Relaxed structures: Sn4Se3Te

Biaxial strain was applied to Sn4Se3Te in the (0001) plane. Positive strain is tensile. Indices refer to the conventional cell of the ordered crystal (R-3m). On the cubic axes of the simpler crystal in which Se and Te aren't told apart, (0001) is of the type {111}. The atoms and the rest of the lattice relaxed, so that the only stress is the imposed one.

Sn4Se3Te (R-3m), relaxed in GAM (VASP):
{"group": "R-3m", "cell": {"a": 4.484, "c": 43.918}, "sites": [["Se", "3a", 0, 0, 0], ["Se", "6c", 0, 0, 0.2522], ["Sn", "6c", 0, 0, 0.1214], ["Sn", "6c", 0, 0, 0.3739], ["Te", "3b", 0, 0, 0.5]]}

Sn4Se3Te (R-3m), relaxed in optB88-vdW (CP2K):
{"group": "R-3m", "cell": {"a": 4.404, "c": 43.089}, "sites": [["Se", "3a", 0, 0, 0], ["Se", "6c", 0, 0, 0.2526], ["Sn", "6c", 0, 0, 0.121], ["Sn", "6c", 0, 0, 0.3737], ["Te", "3b", 0, 0, 0.5]]}

Sn4Se3Te (R-3m), -0.75% biaxial strain in the (0001) plane, relaxed in PBEsol (our DFT code):
{"group": "R-3m", "cell": {"a": 4.237, "c": 41.964}, "sites": [["Se", "3a", 0, 0, 0], ["Se", "6c", 0, 0, 0.2527], ["Sn", "6c", 0, 0, 0.1209], ["Sn", "6c", 0, 0, 0.3737], ["Te", "3b", 0, 0, 0.5]]}

Sn4Se3Te (R-3m), -0.75% biaxial strain in the (0001) plane, relaxed in r2SCAN (our DFT code):
{"group": "R-3m", "cell": {"a": 4.288, "c": 42.5}, "sites": [["Se", "3a", 0, 0, 0], ["Se", "6c", 0, 0, 0.2526], ["Sn", "6c", 0, 0, 0.121], ["Sn", "6c", 0, 0, 0.3737], ["Te", "3b", 0, 0, 0.5]]}

Sn4Se3Te (R-3m), -0.75% biaxial strain in the (0001) plane, relaxed in HISS (our DFT code):
{"group": "R-3m", "cell": {"a": 4.274, "c": 42.543}, "sites": [["Se", "3a", 0, 0, 0], ["Se", "6c", 0, 0, 0.2523], ["Sn", "6c", 0, 0, 0.1211], ["Sn", "6c", 0, 0, 0.3737], ["Te", "3b", 0, 0, 0.5]]}

Sn4Se3Te (R-3m), +0.75% biaxial strain in the (0001) plane, relaxed in PBEsol (our DFT code):
{"group": "R-3m", "cell": {"a": 4.301, "c": 41.284}, "sites": [["Se", "3a", 0, 0, 0], ["Se", "6c", 0, 0, 0.2527], ["Sn", "6c", 0, 0, 0.1208], ["Sn", "6c", 0, 0, 0.3737], ["Te", "3b", 0, 0, 0.5]]}

Sn4Se3Te (R-3m), +0.75% biaxial strain in the (0001) plane, relaxed in r2SCAN (our DFT code):
{"group": "R-3m", "cell": {"a": 4.353, "c": 41.838}, "sites": [["Se", "3a", 0, 0, 0], ["Se", "6c", 0, 0, 0.2526], ["Sn", "6c", 0, 0, 0.1209], ["Sn", "6c", 0, 0, 0.3737], ["Te", "3b", 0, 0, 0.5]]}

Sn4Se3Te (R-3m), +0.75% biaxial strain in the (0001) plane, relaxed in HISS (our DFT code):
{"group": "R-3m", "cell": {"a": 4.339, "c": 41.794}, "sites": [["Se", "3a", 0, 0, 0], ["Se", "6c", 0, 0, 0.2524], ["Sn", "6c", 0, 0, 0.1209], ["Sn", "6c", 0, 0, 0.3737], ["Te", "3b", 0, 0, 0.5]]}

Sn4Se3Te (R-3m), +1.5% biaxial strain in the (0001) plane, relaxed in PBEsol (our DFT code):
{"group": "R-3m", "cell": {"a": 4.333, "c": 40.946}, "sites": [["Se", "3a", 0, 0, 0], ["Se", "6c", 0, 0, 0.2527], ["Sn", "6c", 0, 0, 0.1207], ["Sn", "6c", 0, 0, 0.3737], ["Te", "3b", 0, 0, 0.5]]}

Sn4Se3Te (R-3m), +1.5% biaxial strain in the (0001) plane, relaxed in GAM (VASP):
{"group": "R-3m", "cell": {"a": 4.551, "c": 43.419}, "sites": [["Se", "3a", 0, 0, 0], ["Se", "6c", 0, 0, 0.2523], ["Sn", "6c", 0, 0, 0.1213], ["Sn", "6c", 0, 0, 0.3738], ["Te", "3b", 0, 0, 0.5]]}

Sn4Se3Te (R-3m), +1.5% biaxial strain in the (0001) plane, relaxed in r2SCAN (our DFT code):
{"group": "R-3m", "cell": {"a": 4.385, "c": 41.517}, "sites": [["Se", "3a", 0, 0, 0], ["Se", "6c", 0, 0, 0.2526], ["Sn", "6c", 0, 0, 0.1209], ["Sn", "6c", 0, 0, 0.3737], ["Te", "3b", 0, 0, 0.5]]}

Sn4Se3Te (R-3m), +1.5% biaxial strain in the (0001) plane, relaxed in HISS (our DFT code):
{"group": "R-3m", "cell": {"a": 4.371, "c": 41.479}, "sites": [["Se", "3a", 0, 0, 0], ["Se", "6c", 0, 0, 0.2524], ["Sn", "6c", 0, 0, 0.1209], ["Sn", "6c", 0, 0, 0.3737], ["Te", "3b", 0, 0, 0.5]]}

Sn4Se3Te (R-3m), +1.5% biaxial strain in the (0001) plane, relaxed in optB88-vdW (CP2K):
{"group": "R-3m", "cell": {"a": 4.47, "c": 42.443}, "sites": [["Se", "3a", 0, 0, 0], ["Se", "6c", 0, 0, 0.2526], ["Sn", "6c", 0, 0, 0.1209], ["Sn", "6c", 0, 0, 0.3737], ["Te", "3b", 0, 0, 0.5]]}

Sn4Se3Te (R-3m), +1.5% biaxial strain in the (0001) plane, other dimensions held, relaxed in PBEsol (our DFT code):
{"group": "R-3m", "cell": {"a": 4.333, "c": 41.623}, "sites": [["Se", "3a", 0, 0, 0], ["Se", "6c", 0, 0, 0.2527], ["Sn", "6c", 0, 0, 0.1208], ["Sn", "6c", 0, 0, 0.3737], ["Te", "3b", 0, 0, 0.5]]}

Sn4Se3Te (R-3m), +1.5% biaxial strain in the (0001) plane, other dimensions held, relaxed in r2SCAN (our DFT code):
{"group": "R-3m", "cell": {"a": 4.385, "c": 42.159}, "sites": [["Se", "3a", 0, 0, 0], ["Se", "6c", 0, 0, 0.2526], ["Sn", "6c", 0, 0, 0.121], ["Sn", "6c", 0, 0, 0.3737], ["Te", "3b", 0, 0, 0.5]]}

Sn4Se3Te (R-3m), +1.5% biaxial strain in the (0001) plane, other dimensions held, relaxed in HISS (our DFT code):
{"group": "R-3m", "cell": {"a": 4.371, "c": 42.129}, "sites": [["Se", "3a", 0, 0, 0], ["Se", "6c", 0, 0, 0.2524], ["Sn", "6c", 0, 0, 0.121], ["Sn", "6c", 0, 0, 0.3737], ["Te", "3b", 0, 0, 0.5]]}
